Relaxed structures: VSi2

Films of VSi2 with (0001) faces were cut to different thicknesses. Each has the bulk's composition, and bare surfaces. The in-plane lattice was held at the bulk's, and all atoms relaxed.

The (0001) surface of VSi2 (P6422), 4.2 Å film, relaxed in PBEsol (GPAW):
6
Lattice="4.5367 0 0 -2.2684 3.9289 0 0 0 15.1108" pbc="T T F"
Si 1.134 0.556 6.393
Si 1.134 3.373 6.393
V -1.134 1.964 6.733
V 1.134 1.964 8.378
Si 3.403 0.556 8.718
Si -1.134 3.373 8.718

The (0001) surface of VSi2 (P6422), 6.3 Å film, spin-polarized, relaxed in PBEsol (GPAW):
9
Lattice="4.5367 0 0 -2.2684 3.9289 0 0 0 17.2217" pbc="T T F"
Si 1.148 0.685 6.442
Si 1.12 3.244 6.442
V -1.134 1.964 6.573
Si 3.437 0.635 8.611
V 1.134 1.964 8.611
Si -1.169 3.294 8.611
V 2.268 0 10.648
Si 0.019 1.337 10.78
Si 2.249 2.592 10.78

The (0001) surface of VSi2 (P6422), 8.4 Å film, spin-polarized, relaxed in PBEsol (GPAW):
12
Lattice="4.5367 0 0 -2.2684 3.9289 0 0 0 19.3325" pbc="T T F"
Si 1.146 0.69 6.444
Si 1.123 3.239 6.444
V -1.134 1.964 6.561
Si 3.43 0.639 8.597
V 1.134 1.964 8.63
Si -1.162 3.29 8.597
V 2.268 0 10.703
Si 0 1.278 10.736
Si 2.269 2.651 10.736
V -1.134 1.964 12.771
Si 1.171 0.647 12.888
Si 1.098 3.282 12.888

The (0001) surface of VSi2 (P6422), 10.6 Å film, spin-polarized, relaxed in PBEsol (GPAW):
15
Lattice="4.5367 0 0 -2.2684 3.9289 0 0 0 21.4433" pbc="T T F"
Si 1.145 0.692 6.442
Si 1.123 3.237 6.442
V -1.134 1.964 6.559
Si 3.428 0.635 8.595
V 1.134 1.964 8.624
Si -1.16 3.294 8.595
V 2.268 0 10.722
Si 0 1.283 10.722
Si 2.268 2.646 10.722
Si 1.108 0.635 12.848
V -1.134 1.964 12.819
Si 1.16 3.294 12.848
V 1.134 1.964 14.885
Si 3.392 0.692 15.002
Si -1.123 3.237 15.002
